Relaxed structures: Hf3ZrSe5Te3

One point defect at a time was put into Hf3ZrSe5Te3: Te vacancy (site 2 of 3); Zr-on-Hf antisite (site 3 of 3). The perfect cell has 24 atoms. Its lattice was held, and the atoms relaxed.

A neutral Te vacancy (site 2 of 3) in Hf3ZrSe5Te3 (Pm), 24-atom cell, spin-polarized, relaxed in PBE+D3(BJ) (VASP):
23
Lattice="6.5297 -3.7894 0.0153 -6.5297 -3.7894 -0.0153 -0.0295 3.7894 -12.6183" pbc="T T T"
Se -1.144 -1.895 -11.083
Se -1.144 1.895 -11.083
Te -4.371 0 -10.814
Te 2.101 0 -10.814
Se -2.169 0 -7.986
Se -2.196 -3.789 -7.937
Se -5.434 -1.911 -7.937
Se 1.096 -1.878 -7.921
Hf -3.238 -1.859 -6.457
Hf -0.001 -3.789 -6.41
Hf 3.292 -1.93 -6.442
Hf -0.029 0 -6.436
Te 2.194 -3.789 -4.553
Te -1.097 -1.88 -4.551
Te 5.433 -1.909 -4.536
Se 1.104 -5.693 -1.602
Se -2.253 -3.789 -1.63
Se 4.321 -3.789 -1.598
Se 1.104 -1.885 -1.602
Hf -3.246 -5.672 -0.069
Zr -0.004 -3.789 -0.068
Hf -3.246 -1.907 -0.069
Zr 6.463 -3.789 -0.02

A neutral Zr-on-Hf antisite (site 3 of 3) in Hf3ZrSe5Te3 (Pm), 24-atom cell, relaxed in PBE+D3(BJ) (VASP):
24
Lattice="6.5297 -3.7894 0.0153 -6.5297 -3.7894 -0.0153 -0.0295 3.7894 -12.6183" pbc="T T T"
Se -1.134 -1.895 -11.074
Se -1.132 1.895 -11.073
Te -4.385 0 -10.817
Te 2.145 0 -10.802
Se -2.17 -3.767 -7.976
Se -5.456 -1.895 -7.956
Se 1.048 -1.895 -7.962
Se -2.17 -0.022 -7.976
Hf -3.27 -1.895 -6.456
Hf -0.014 -3.787 -6.441
Zr 3.253 -1.895 -6.445
Hf -0.014 -0.002 -6.441
Te 2.162 -3.797 -4.554
Te -1.101 -1.895 -4.557
Te 2.162 0.007 -4.554
Te 5.438 -1.895 -4.539
Se 1.114 -5.684 -1.583
Se -2.213 -3.79 -1.61
Se 4.317 -3.789 -1.595
Se 1.112 -1.895 -1.586
Hf -3.234 -5.684 -0.062
Hf -3.236 -1.895 -0.061
Zr -0.024 -3.789 -0.037
Zr 6.505 -3.79 -0.022
